Computed properties of BaNi2Ga (P63/mmc)

This crystal was built from SrNi2Ga (P63/mmc) by replacing Sr by La, then replacing La by Ba.

How was it computed?
r2SCAN: meta-GGA DFT (our DFT code), gave the structure
HSE06: hybrid DFT (our DFT code), relaxed for itself
PBEsol: plane-wave DFT (our DFT code), relaxed for itself
PET-OMat-S: machine-learned potential, relaxed for itself

Computing times, on virtual CPUs of a shared AMD EPYC server
Method | k-points | One run
r2SCAN (our DFT code) | 11×11×4 | 65 s on 1 CPU
r2SCAN (VASP) | 11×11×4 | not given
PBEsol (our DFT code) | 11×11×4 | 45 s on 1 CPU
r2SCAN (our DFT code, second run) | 11×11×4 | 47 s on 1 CPU
TM (VASP) | 11×11×4 | not given
HSE06 (our DFT code) | 9×9×3 | 64 s on 6 CPUs
PET-OMat-S | n/a | under 1 s on 1 CPU
One run is the wall time to compute the 8-atom cell from scratch, at fixed geometry with those k-points, plus any analysis of its bands, orbitals and charges, which differs between methods.

The properties listed below are for a state with no moment on Ni. HSE06 tends to make a metal's bands too wide and its moments too large, so a GGA is often nearer to measurement. The density of states is a broadened average over interpolated bands, and can be 20% or more from the value at the Fermi level itself.

Where are the atoms?
The crystal is hexagonal (P63/mmc). Its primitive cell in fractional coordinates:
a, b, c = 4.185, 4.185, 10.984 Å; α, β, γ = 90°, 90°, 120°
Ni 0.3333 0.6667 0.5234
Ni 0.6667 0.3333 0.4766
Ni 0.6667 0.3333 0.0234
Ni 0.3333 0.6667 0.9766
Ga 0 0 0
Ga 0 0 0.5
Ba 0.3333 0.6667 0.25
Ba 0.6667 0.3333 0.75

What does the calculation predict?
Property | r2SCAN | HSE06 | PBEsol | PET-OMat-S
Formation energy (eV/atom) | −0.310 | −0.307 | −0.318 | −0.297
Volume per atom (Å³) | 20.83 | 20.79 | 20.21 | 21.32
Bulk modulus (GPa) | n/a | n/a | 69 | 59
Density of states at E_F (states/eV per atom) | 0.54 | 0.40 | 0.57 | n/a
Shear modulus (GPa) | n/a | n/a | 26 | 23
Debye temperature from elasticity (K) | n/a | n/a | 243 | 230
Highest phonon at Γ (cm⁻¹) | n/a | 237 | 256 | 241

It has no band gap in r2SCAN. It has none in HSE06 either.

What is known of its stability?
At 0 K, PBEsol finds no imaginary vibration at the zone centre.